Hexagonal RbFeZn3F9 from first principles

The starting structure is that of RbBe3ZnF9 (P-6c2), with Zn replaced by Fe, and Be replaced by Zn.

Method
VASP relaxed the atoms and the lattice in PBE+U, with PBE PAW potentials (F, Fe_pv, Zn, Rb_sv), a 520 eV cutoff, Gaussian smearing of 0.05 eV, U = 5.3 eV on Fe d and 4×4×2 k-points along the computed cell's own vectors. r2SCAN was run once at that geometry, with no U, from the same starting spins. The spins are collinear and spin–orbit coupling is left out, so no moment has an orbital part. An atom's moment is the part within a sphere round it, so the atoms' moments needn't add up to the cell's. In a test, such moments on V to Ni lay typically 0.2 to 0.4 μB from measured ordered moments. In a test, a search of spin orders like the one below ended with antiparallel spins for three in four known antiferromagnets, and with parallel ones for seven in eight ferromagnets.

Computing times, on virtual CPUs of a shared Intel Xeon server
Method | k-points | Work | Runs | Total CPU time
PBE+U (VASP) | 4×4×2 | 1 cell of 28 atoms, relaxed | 3 | 2.8 h
r2SCAN (VASP) | 4×4×2 | 1 cell of 28 atoms, fixed geometry | 1 | 2.2 h
A total includes any relaxation, mostly from another method's geometry, and further runs for band edges, spin states, other properties or references, whose cells and meshes can differ.

The PBE+U formation energy is against the pure elements, each relaxed by the same method but with no U on Fe. It includes the fitted corrections of Wang et al. (2021) that the Materials Project uses: −0.462 eV for each F and −2.256 eV for each Fe. In a test on known compounds, such values lay typically 0.05 eV per atom from measured enthalpies, and over 0.18 in one case of ten. It doesn't show whether the crystal is stable against other compounds.

Structure
The crystal is hexagonal, P-6c2 (No. 188), with a = 7.372 Å, c = 11.281 Å. These and the sites are of the conventional cell, and the computed one has 28 atoms.

Element | Site | Position | Spin moment in PBE+U (μB) | Spin moment in r2SCAN (μB)
F | 12l | 0.4185, 0.1127, 0.1047 | 0.02 | 0.03
F | 6k | 0.2636, 0.3921, 1/4 | 0.00 | 0.00
Fe | 2e | 2/3, 1/3, 0 | 3.79 | 3.71
Zn | 6k | 0.0218, 0.4375, 1/4 | 0.00 | 0.00
Rb | 2a | 0, 0, 0 | 0.00 | 0.00

Results
Net spin moment of the 28-atom cell: PBE+U gives 8.00 μB, r2SCAN gives 8.01 μB
Formation energy: PBE+U gives −2.632 eV/atom
Volume: PBE+U gives 18.96 Å³ per atom

In PBE+U the state given has parallel spins, and a gap at the computed k-points. Its spins started with sizes of 5 μB on Fe. The crystal was first relaxed from a start with parallel spins, and one other pattern of signs was then tried at that geometry. The first state is the one given. The other had antiparallel spins that cancel, and lay within 1 meV per atom of Fe of it, above or below. So small a difference leaves the true order open. The relaxation kept the symmetry of the atoms and their starting spins. Any distortions of under 0.02 Å were then averaged out.